Relaxed structures: Na2MgAlF7

In Na2MgAlF7, one F atom in 28 (next to 1 Al) was replaced by O, S or Cl. All runs used one cell of 44 atoms, in which the atoms and the lattice relaxed.

Na2MgAlF7 (Imma), relaxed in HSE06:
{"group": "Imma", "cell": {"a": 7.072, "b": 10.022, "c": 7.346}, "sites": [["Al", "4b", 0, 0, 0.5], ["F", "4e", 0, 0.25, 0.1377], ["F", "8h", 0, 0.0862, 0.7203], ["F", "16j", 0.1846, 0.1123, 0.4305], ["Mg", "4c", 0.25, 0.25, 0.25], ["Na", "4a", 0, 0, 0], ["Na", "4d", 0.25, 0.25, 0.75]]}

O substituting for F (next to 1 Al) in Na2MgAlF7 (Imma), 1 in 28, spin-polarized, relaxed in HSE06:
44
Lattice="7.0784 0 0 0 0.0068 -7.3699 0 10.0411 -0.0093" pbc="T T T"
Na 0 9.881 -7.27
Al 3.539 0.105 -7.245
F 2.234 6.271 -6.996
F 4.845 6.271 -6.996
F 2.237 9.042 -6.699
F 4.841 9.042 -6.699
F 0 7.606 -6.334
F 3.539 4.267 -5.878
Na 1.774 2.608 -5.674
Na 5.305 2.608 -5.674
F 3.539 0.989 -5.629
Mg 1.772 7.533 -5.527
Mg 5.307 7.533 -5.527
F 0 4.112 -5.445
O 0 0.765 -5.184
F 3.539 7.413 -4.724
F 1.309 6.041 -4.327
F 5.77 6.041 -4.327
F 1.319 8.775 -4.042
F 5.759 8.775 -4.042
Al 0 4.929 -3.8
Na 3.539 5.104 -3.813
Na 3.539 0.157 -3.536
Al 0 9.915 -3.538
F 1.303 3.778 -3.309
F 5.776 3.778 -3.309
F 1.312 0.977 -2.983
F 5.767 0.977 -2.983
F 3.539 2.427 -2.643
F 0 5.794 -2.194
Na 1.782 7.515 -1.907
Na 5.296 7.515 -1.907
F 0 9.034 -1.933
Mg 1.763 2.513 -1.849
Mg 5.315 2.513 -1.849
F 3.539 5.959 -1.75
F 3.539 9.263 -1.486
F 0 2.633 -1.032
F 2.235 3.998 -0.636
F 4.843 3.998 -0.636
F 2.236 1.246 -0.382
F 4.843 1.246 -0.382
Na 0 4.984 -0.127
Al 3.539 5.121 -0.119

O substituting for F (next to 1 Al) in Na2MgAlF7 (Imma), 1 in 28, spin-polarized, relaxed in PBEsol:
44
Lattice="7.0728 0 0 0 0.0069 -7.3612 0 10.0464 -0.0094" pbc="T T T"
Na 0 9.92 -7.269
Al 3.536 0.105 -7.243
F 2.224 6.278 -6.992
F 4.849 6.278 -6.992
F 2.226 9.045 -6.7
F 4.847 9.045 -6.7
F 0 7.603 -6.34
F 3.536 4.265 -5.862
F 3.536 0.989 -5.62
Na 1.768 2.6 -5.65
Na 5.305 2.6 -5.65
Mg 1.769 7.538 -5.522
Mg 5.303 7.538 -5.522
F 0 4.116 -5.443
O 0 0.765 -5.175
F 3.536 7.423 -4.71
F 1.317 6.049 -4.315
F 5.756 6.049 -4.315
F 1.328 8.778 -4.037
F 5.745 8.778 -4.037
Al 0 4.935 -3.793
Na 3.536 5.101 -3.804
Na 3.536 0.135 -3.544
Al 0 9.921 -3.54
F 1.31 3.779 -3.31
F 5.763 3.779 -3.31
F 1.322 0.981 -2.992
F 5.751 0.981 -2.992
F 3.536 2.431 -2.653
F 0 5.801 -2.181
Na 1.779 7.519 -1.89
Na 5.294 7.519 -1.89
F 0 9.043 -1.927
Mg 1.763 2.516 -1.848
Mg 5.309 2.516 -1.848
F 3.536 5.961 -1.753
F 3.536 9.264 -1.496
F 0 2.627 -1.023
F 2.224 3.997 -0.63
F 4.849 3.997 -0.63
F 2.225 1.249 -0.382
F 4.848 1.249 -0.382
Na 0 4.992 -0.12
Al 3.536 5.121 -0.116

O substituting for F (next to 1 Al) in Na2MgAlF7 (Imma), 1 in 28, spin-polarized, relaxed in r2SCAN:
44
Lattice="7.0344 0 0 0 0.0066 -7.3229 0 9.9913 -0.009" pbc="T T T"
Al 3.517 0.104 -7.201
Na 0 9.862 -7.237
F 2.213 6.247 -6.958
F 4.822 6.247 -6.958
F 2.212 8.997 -6.66
F 4.822 8.997 -6.66
F 0 7.557 -6.306
F 3.517 4.243 -5.829
F 3.517 0.986 -5.582
Na 1.76 2.595 -5.642
Na 5.274 2.595 -5.642
Mg 1.761 7.495 -5.492
Mg 5.274 7.495 -5.492
F 0 4.099 -5.423
O 0 0.773 -5.154
F 3.517 7.379 -4.678
F 1.312 6.015 -4.291
F 5.723 6.015 -4.291
F 1.319 8.729 -4.017
F 5.715 8.729 -4.017
Al 0 4.905 -3.776
Na 3.517 5.054 -3.779
Na 3.517 0.133 -3.523
Al 0 9.865 -3.516
F 1.302 3.752 -3.296
F 5.732 3.752 -3.296
F 1.314 0.97 -2.961
F 5.72 0.97 -2.961
F 3.517 2.423 -2.637
F 0 5.767 -2.167
Na 1.772 7.474 -1.895
Na 5.263 7.474 -1.895
F 0 8.981 -1.913
Mg 1.752 2.502 -1.837
Mg 5.282 2.502 -1.837
F 3.517 5.924 -1.752
F 3.517 9.209 -1.489
F 0 2.615 -1.008
F 2.21 3.976 -0.625
F 4.825 3.976 -0.625
F 2.214 1.245 -0.376
F 4.82 1.245 -0.376
Na 0 4.987 -0.113
Al 3.517 5.095 -0.118

S substituting for F (next to 1 Al) in Na2MgAlF7 (Imma), 1 in 28, spin-polarized, relaxed in HSE06:
44
Lattice="7.1309 0 0 0 0.0413 -7.5038 0 10.0441 -0.0559" pbc="T T T"
Al 3.565 0.147 -7.334
F 2.254 6.34 -7.207
F 4.877 6.34 -7.207
F 2.257 9.086 -6.832
F 4.874 9.086 -6.832
F 0 7.535 -6.419
F 3.565 4.387 -6.067
Na 1.934 2.786 -5.991
Na 5.196 2.786 -5.991
F 3.565 1.051 -5.743
Mg 1.773 7.56 -5.657
Mg 5.358 7.56 -5.657
F 0 4.15 -5.597
S 0 1.028 -5.305
F 3.565 7.42 -4.907
F 1.332 6.004 -4.46
F 5.798 6.004 -4.46
F 1.321 8.688 -4.063
F 5.81 8.688 -4.063
Na 3.565 5.23 -3.965
Al 0 4.905 -3.926
Na 3.565 0.166 -3.608
Al 0 9.751 -3.452
F 1.298 3.72 -3.428
F 5.833 3.72 -3.428
F 1.276 0.797 -2.726
F 5.855 0.797 -2.726
F 3.565 2.372 -2.707
F 0 5.723 -2.303
Mg 1.792 2.524 -1.921
Mg 5.339 2.524 -1.921
F 0 8.804 -1.911
F 3.565 5.964 -1.832
Na 1.837 7.517 -1.823
Na 5.294 7.517 -1.823
F 3.565 9.267 -1.494
F 0 2.642 -1.103
F 2.266 4.014 -0.696
F 4.865 4.014 -0.696
Na 0 0.357 -0.375
F 2.285 1.292 -0.382
F 4.845 1.292 -0.382
Al 3.565 5.163 -0.195
Na 0 5.076 -0.141

S substituting for F (next to 1 Al) in Na2MgAlF7 (Imma), 1 in 28, spin-polarized, relaxed in PBEsol:
44
Lattice="7.1251 0 0 0 0.0396 -7.4913 0 10.0393 -0.0536" pbc="T T T"
Al 3.563 0.154 -7.318
F 2.246 6.349 -7.204
F 4.879 6.349 -7.204
F 2.242 9.091 -6.815
F 4.883 9.091 -6.815
F 0 7.528 -6.422
F 3.563 4.388 -6.052
Na 1.93 2.784 -5.97
Na 5.195 2.784 -5.97
F 3.563 1.059 -5.72
F 0 4.134 -5.6
Mg 1.771 7.556 -5.648
Mg 5.354 7.556 -5.648
S 0 1.028 -5.283
F 3.563 7.414 -4.888
F 1.339 5.996 -4.459
F 5.786 5.996 -4.459
Na 3.563 5.212 -3.956
F 1.33 8.671 -4.046
F 5.796 8.671 -4.046
Al 0 4.897 -3.924
Na 3.563 0.162 -3.604
F 1.304 3.707 -3.434
F 5.821 3.707 -3.434
Al 0 9.741 -3.443
F 1.284 0.79 -2.715
F 5.841 0.79 -2.715
F 3.563 2.375 -2.712
F 0 5.719 -2.298
Mg 1.79 2.523 -1.916
Mg 5.335 2.523 -1.916
F 0 8.791 -1.895
F 3.563 5.963 -1.842
Na 1.837 7.512 -1.832
Na 5.288 7.512 -1.832
F 3.563 9.265 -1.492
F 0 2.64 -1.089
F 2.254 4.017 -0.694
F 4.871 4.017 -0.694
Na 0 0.346 -0.358
F 2.277 1.304 -0.373
F 4.848 1.304 -0.373
Al 3.563 5.166 -0.197
Na 0 5.079 -0.139

S substituting for F (next to 1 Al) in Na2MgAlF7 (Imma), 1 in 28, spin-polarized, relaxed in r2SCAN:
44
Lattice="7.0944 0 0 0 0.0422 -7.4456 0 9.9887 -0.057" pbc="T T T"
Al 3.547 0.162 -7.265
F 2.238 6.328 -7.171
F 4.856 6.328 -7.171
F 2.235 9.052 -6.769
F 4.86 9.052 -6.769
F 0 7.494 -6.381
F 3.547 4.379 -6.019
Na 1.923 2.785 -5.937
Na 5.172 2.785 -5.937
F 3.547 1.064 -5.671
F 0 4.122 -5.587
Mg 1.765 7.52 -5.616
Mg 5.329 7.52 -5.616
S 0 1.017 -5.251
F 3.547 7.38 -4.858
F 1.336 5.962 -4.44
F 5.758 5.962 -4.44
F 1.323 8.617 -4.01
F 5.771 8.617 -4.01
Al 0 4.869 -3.913
Na 3.547 5.182 -3.938
Na 3.547 0.148 -3.576
F 1.297 3.678 -3.429
F 5.797 3.678 -3.429
Al 0 9.68 -3.409
F 1.276 0.774 -2.675
F 5.818 0.774 -2.675
F 3.547 2.357 -2.7
F 0 5.684 -2.291
Mg 1.783 2.51 -1.907
Mg 5.312 2.51 -1.907
F 0 8.732 -1.868
F 3.547 5.934 -1.848
Na 1.833 7.471 -1.827
Na 5.262 7.471 -1.827
F 3.547 9.222 -1.485
F 0 2.638 -1.087
F 2.245 4.002 -0.699
F 4.85 4.002 -0.699
Na 0 0.364 -0.369
F 2.27 1.308 -0.363
F 4.824 1.308 -0.363
Al 3.547 5.146 -0.206
Na 0 5.066 -0.148

Cl substituting for F (next to 1 Al) in Na2MgAlF7 (Imma), 1 in 28, relaxed in HSE06:
44
Lattice="7.1048 0 0 0 0.0159 -7.481 0 10.0627 -0.0219" pbc="T T T"
Na 0 9.764 -7.475
Al 3.552 0.127 -7.339
F 2.242 6.321 -7.136
F 4.863 6.321 -7.136
F 2.251 9.075 -6.793
F 4.854 9.075 -6.793
F 0 7.629 -6.389
Na 1.893 2.763 -5.965
Na 5.212 2.763 -5.965
F 3.552 4.36 -5.999
F 3.552 1.021 -5.729
F 0 4.216 -5.551
Mg 1.783 7.559 -5.612
Mg 5.322 7.559 -5.612
Cl 0 1.065 -5.331
F 3.552 7.426 -4.816
F 1.324 6.065 -4.377
F 5.781 6.065 -4.377
F 1.308 8.773 -4.084
F 5.797 8.773 -4.084
Al 0 4.931 -3.877
Na 3.552 5.104 -3.883
Na 3.552 0.211 -3.58
F 1.307 3.772 -3.38
F 5.797 3.772 -3.38
Al 0 9.832 -3.436
F 1.287 0.843 -2.799
F 5.818 0.843 -2.799
F 3.552 2.418 -2.674
F 0 5.77 -2.255
Na 1.815 7.456 -1.998
Na 5.29 7.456 -1.998
Mg 1.765 2.518 -1.882
Mg 5.339 2.518 -1.882
F 0 8.829 -1.937
F 3.552 5.959 -1.796
F 3.552 9.286 -1.485
F 0 2.727 -1.083
F 2.258 4.018 -0.648
F 4.847 4.018 -0.648
F 2.267 1.28 -0.383
F 4.837 1.28 -0.383
Na 0 5.005 -0.165
Al 3.552 5.17 -0.148

Cl substituting for F (next to 1 Al) in Na2MgAlF7 (Imma), 1 in 28, relaxed in PBEsol:
44
Lattice="7.099 0 0 0 0.0157 -7.4712 0 10.0599 -0.0215" pbc="T T T"
Na 0 9.794 -7.477
Al 3.549 0.132 -7.326
F 2.232 6.329 -7.138
F 4.867 6.329 -7.138
F 2.24 9.076 -6.784
F 4.859 9.076 -6.784
F 0 7.626 -6.395
F 3.549 4.363 -5.987
Na 1.89 2.764 -5.947
Na 5.209 2.764 -5.947
F 3.549 1.027 -5.709
F 0 4.204 -5.556
Mg 1.78 7.557 -5.608
Mg 5.319 7.557 -5.608
Cl 0 1.063 -5.314
F 3.549 7.422 -4.803
F 1.331 6.058 -4.376
F 5.768 6.058 -4.376
F 1.316 8.762 -4.075
F 5.782 8.762 -4.075
Al 0 4.924 -3.877
Na 3.549 5.1 -3.878
Na 3.549 0.199 -3.578
F 1.314 3.759 -3.387
F 5.785 3.759 -3.387
Al 0 9.823 -3.43
F 1.294 0.835 -2.786
F 5.804 0.835 -2.786
F 3.549 2.416 -2.68
F 0 5.765 -2.251
Na 1.816 7.456 -1.986
Na 5.283 7.456 -1.986
Mg 1.764 2.518 -1.88
Mg 5.335 2.518 -1.88
F 0 8.814 -1.926
F 3.549 5.959 -1.806
F 3.549 9.285 -1.487
F 0 2.724 -1.069
F 2.247 4.018 -0.648
F 4.851 4.018 -0.648
F 2.257 1.289 -0.373
F 4.842 1.289 -0.373
Na 0 5.013 -0.162
Al 3.549 5.171 -0.152

Cl substituting for F (next to 1 Al) in Na2MgAlF7 (Imma), 1 in 28, relaxed in r2SCAN:
44
Lattice="7.0639 0 0 0 0.0174 -7.4299 0 10.0079 -0.0237" pbc="T T T"
Na 0 9.732 -7.434
Al 3.532 0.136 -7.28
F 2.222 6.306 -7.108
F 4.842 6.306 -7.108
F 2.229 9.035 -6.741
F 4.835 9.035 -6.741
F 0 7.584 -6.358
F 3.532 4.354 -5.954
Na 1.881 2.764 -5.928
Na 5.183 2.764 -5.928
F 3.532 1.031 -5.668
Mg 1.773 7.518 -5.578
Mg 5.29 7.518 -5.578
F 0 4.193 -5.538
Cl 0 1.068 -5.283
F 3.532 7.384 -4.772
F 1.326 6.026 -4.352
F 5.738 6.026 -4.352
F 1.31 8.713 -4.051
F 5.754 8.713 -4.051
Al 0 4.897 -3.861
Na 3.532 5.051 -3.853
Na 3.532 0.194 -3.554
F 1.307 3.733 -3.376
F 5.757 3.733 -3.376
Al 0 9.768 -3.404
F 1.288 0.823 -2.755
F 5.776 0.823 -2.755
F 3.532 2.406 -2.666
F 0 5.731 -2.239
Na 1.81 7.41 -1.999
Na 5.253 7.41 -1.999
Mg 1.755 2.504 -1.868
Mg 5.309 2.504 -1.868
F 0 8.754 -1.912
F 3.532 5.923 -1.81
F 3.532 9.236 -1.48
F 0 2.716 -1.06
F 2.236 4 -0.647
F 4.828 4 -0.647
F 2.248 1.288 -0.366
F 4.816 1.288 -0.366
Na 0 5.006 -0.161
Al 3.532 5.15 -0.158
